Tetragonal RuCo2Ni2Al5 from first principles

The starting structure is that of NiAl (Pm-3m), with 2/5 of the Ni replaced by Co and 1/5 of the Ni replaced by Ru in one ordered arrangement.

PBEsol: plane-wave DFT (our DFT code), gave the structure
HSE06: hybrid DFT (our DFT code), at the PBEsol geometry
MACE-MPA-0: machine-learned potential, relaxed for itself
r2SCAN: meta-GGA DFT (GPAW), at the PBEsol geometry

Computing times, on virtual CPUs of a shared AMD EPYC server
Method | k-points | One run
PBEsol (our DFT code) | 11×11×3 | 88 s on 1 CPU
r2SCAN (GPAW) | 11×11×3 | not given
HSE06 (our DFT code) | 10×10×3 | 94 s on 8 CPUs
HSE12s (our DFT code) | 10×10×3 | 2.3 min on 8 CPUs
MACE-MPA-0 | n/a | under 1 s on 1 CPU
PBEsol+DMFT (w2dynamics) | 12×12×2 | not given
One run is the wall time to compute the 10-atom cell from scratch, at fixed geometry with those k-points, plus any analysis of its bands, orbitals and charges, which differs between methods. DMFT's k-points and times are for primitive cells, which can have fewer atoms, and one run covers its bands and all the iterations of its loop.

HSE06 tends to make a metal's bands too wide and its moments too large, so a GGA is often nearer to measurement. The density of states is a broadened average over interpolated bands, and can be 20% or more from the value at the Fermi level itself. Bulk RuCo2Ni2Al5 was computed with parallel spins. At its relaxed geometry under PBEsol, one antiparallel start ends within 15 meV per magnetic atom, so the true order is left open.

The crystal is tetragonal (P4mm). Its primitive cell in fractional coordinates:
a, b, c = 2.91, 2.91, 14.026 Å; α, β, γ = 90°, 90°, 90°
Al 0.5 0.5 0.0951
Al 0.5 0.5 0.3037
Al 0.5 0.5 0.5047
Al 0.5 0.5 0.6987
Al 0.5 0.5 0.898
Co 0 0 0.9926
Co 0 0 0.6021
Ni 0 0 0.4068
Ni 0 0 0.7976
Ru 0 0 0.2006

Property | PBEsol | HSE06 | MACE-MPA-0 | r2SCAN
Formation energy (eV/atom) | −0.639 | n/a | −0.636 | n/a
Spin moment per atom (μB) | 0.02 | 0.20 | n/a | 0.08
Volume per atom (Å³) | 11.88 | n/a | 12.21 | n/a
Bulk modulus (GPa) | 186 | n/a | 178 | n/a
Density of states at E_F (states/eV per atom) | 0.46 | 0.28 | n/a | 0.37
Shear modulus (GPa) | 103 | n/a | 95 | n/a

It has no band gap in PBEsol. It has none in HSE06 or HSE12s either. Dynamical mean-field theory (PBEsol+DMFT in w2dynamics; U = 7.3 eV and J = 0.88 eV on Co d; U = 8.5 eV and J = 0.93 eV on Ni d; U = 4.7 eV and J = 0.62 eV on Ru d) describes the paramagnet at 600 K. Such results depend on U and J. The paramagnet is a Fermi liquid. It has a mass enhancement of 1.4 and no large unscreened d moment.

At 0 K, PBEsol finds no imaginary vibration at the zone centre.